Computed properties of CsTlHg2Sb2 (P-3m1)

This crystal was derived from CsTlZn2Sb2 (P-3m1) by replacing Zn by Hg.

How was it computed?
Structure relaxed by PBEsol in the program VASP. Relaxed separately: the machine-learned potential MACE-MPA-0 and r2SCAN (VASP).

Computing times, on virtual CPUs of a shared Intel Xeon server
Method | k-points | One run
PBEsol (VASP) | 9×9×4 | 1.7 min on 1 CPU
r2SCAN (VASP) | 9×9×4 | 2.9 min on 4 CPUs
TASK (VASP) | 9×9×4 | 5.1 min on 2 CPUs
N12-SX (VASP) | 5×5×2 | 3.3 min on 16 CPUs
HSE06 (VASP) | 5×5×2 | 3 min on 16 CPUs
MACE-MPA-0 | n/a | under 1 s on 1 CPU
One run is the wall time to compute the 6-atom cell from scratch, at fixed geometry with those k-points, plus any analysis of its bands, orbitals and charges, which differs between methods.

Where are the atoms?
Trigonal, P-3m1 (No. 164), with a = 4.850 Å, c = 10.130 Å
Hg 2d (1/3, 2/3, 0.2969)
Sb 2d (2/3, 1/3, 0.2786)
Cs 1a (0, 0, 0)
Tl 1b (0, 0, 1/2)

What is known of its stability?
At 0 K, PBEsol finds a vibration that is very soft or unstable, though r2SCAN finds no imaginary vibration at the zone centre.

What does the calculation predict?
Method | Formation energy (eV/atom) | Volume per atom (Å³) | Bulk modulus (GPa) | Highest TO phonon at Γ (cm⁻¹)
PBEsol | −0.183 | 34.40 | n/a | 133
MACE-MPA-0 | −0.186 | 37.39 | 20 | 134
r2SCAN | −0.246 | 36.40 | n/a | 128

It has no band gap in PBEsol.